Relaxed structures: In3SbS2Se4

The amount of As in In3SbS2Se4 was varied, by putting it in place of one Se atom (site 4 of 4) in cells of 30 and 10 atoms. In each cell the atoms and the lattice relaxed.

In3SbS2Se4 (Cm), relaxed in LDA (CP2K):
{"group": "Cm", "cell": {"a": 6.84, "b": 3.881, "c": 18.389, "beta": 90.34}, "sites": [["In", "2a", 0.154, 0.5, 0.9047], ["In", "2a", 0.1646, 0.5, 0.4043], ["In", "2a", 0.3146, 0, 0.5996], ["S", "2a", 0.0703, 0, 0.4976], ["S", "2a", 0.4993, 0.5, 0.9946], ["Sb", "2a", 0.3282, 0, 0.0906], ["Se", "2a", 0.1432, 0.5, 0.6709], ["Se", "2a", 0.1643, 0.5, 0.1759], ["Se", "2a", 0.322, 0, 0.8314], ["Se", "2a", 0.3397, 0, 0.3304]]}

As substituting for Se (site 4 of 4) in In3SbS2Se4 (Cm), 8.33% As, relaxed in PBE+D3(BJ) (VASP):
30
Lattice="-3.4317 -5.853 0.0009 3.4317 -5.853 -0.0009 -0.1282 0 18.5002" pbc="T T T"
Sb 2.192 -7.728 1.733
Sb 2.192 -3.978 1.733
Sb -1.09 -5.853 1.751
Se 1.099 -9.762 3.243
Se 1.099 -1.944 3.243
As 1.089 -5.853 3.376
Se -1.133 -9.757 6.055
Se -1.122 -5.853 6.054
Se -1.133 -1.949 6.055
In -2.337 -7.804 7.448
In -2.337 -3.902 7.448
In 1.098 -5.853 7.461
S 0.415 -7.801 9.186
S -3.018 -5.853 9.175
S 0.415 -3.905 9.186
In 2.091 -7.803 11.095
In -1.331 -5.853 11.075
In 2.091 -3.903 11.095
Se 0.915 -9.762 12.421
Se 0.909 -5.853 12.431
Se 0.915 -1.944 12.421
Se 2.089 -7.809 15.348
Se 2.089 -3.897 15.348
Se -1.341 -5.853 15.386
In 0.925 -9.749 16.745
In 0.925 -1.958 16.745
In 0.953 -5.853 16.753
S -0.139 -7.81 18.418
S 3.227 -5.853 18.405
S -0.139 -3.896 18.418

As substituting for Se (site 4 of 4) in In3SbS2Se4 (Cm), 8.33% As, relaxed in LDA (CP2K):
30
Lattice="-3.3995 -5.7976 -0.001 3.3995 -5.7976 0.001 -0.1169 0 18.3343" pbc="T T T"
Sb 2.169 -7.656 1.725
Sb -1.086 -5.798 1.739
Sb 2.169 -3.939 1.725
Se 1.084 -9.668 3.232
Se 1.084 -1.927 3.232
As 1.075 -5.798 3.346
Se -1.119 -9.664 6.015
Se -1.109 -5.798 6.014
Se -1.119 -1.931 6.015
In -2.312 -7.731 7.394
In 1.09 -5.798 7.406
In -2.312 -3.865 7.394
S 0.409 -7.726 9.105
S -2.993 -5.798 9.093
S 0.409 -3.869 9.105
In 2.083 -7.728 10.987
In -1.308 -5.798 10.966
In 2.083 -3.867 10.987
Se 0.92 -9.669 12.297
Se 0.914 -5.798 12.308
Se 0.92 -1.926 12.297
Se 2.084 -7.736 15.212
Se -1.315 -5.798 15.242
Se 2.084 -3.86 15.212
In 0.931 -9.658 16.594
In 0.955 -5.798 16.6
In 0.931 -1.938 16.594
S -0.132 -7.733 18.231
S 3.21 -5.798 18.22
S -0.132 -3.862 18.231

As substituting for Se (site 4 of 4) in In3SbS2Se4 (Cm), 25% As, spin-polarized, relaxed in PBE+D3(BJ) (VASP):
10
Lattice="0 -3.9089 0 -3.4218 1.9545 0.0232 0.2479 0 -18.3811" pbc="T T T"
Sb -0.91 -1.954 -16.549
As -2.046 0 -15.09
Se -0.965 -1.954 -12.424
In -2.153 0 -11.007
S -2.84 -1.954 -9.287
In -1.21 -1.954 -7.359
Se -2.379 0 -6.02
Se -1.174 -1.954 -3.099
In -2.316 0 -1.694
S 0.001 0 -0.069

As substituting for Se (site 4 of 4) in In3SbS2Se4 (Cm), 25% As, spin-polarized, relaxed in LDA (CP2K):
10
Lattice="0 -3.8693 0 -3.393 1.9347 0.0172 0.2146 0 -18.2166" pbc="T T T"
Sb -0.928 -1.935 -16.399
As -2.057 0 -14.955
Se -0.985 -1.935 -12.297
In -2.166 0 -10.899
S -2.844 -1.935 -9.201
In -1.2 -1.935 -7.309
Se -2.36 0 -5.985
Se -1.16 -1.935 -3.072
In -2.294 0 -1.682
S -0.006 0 -0.09
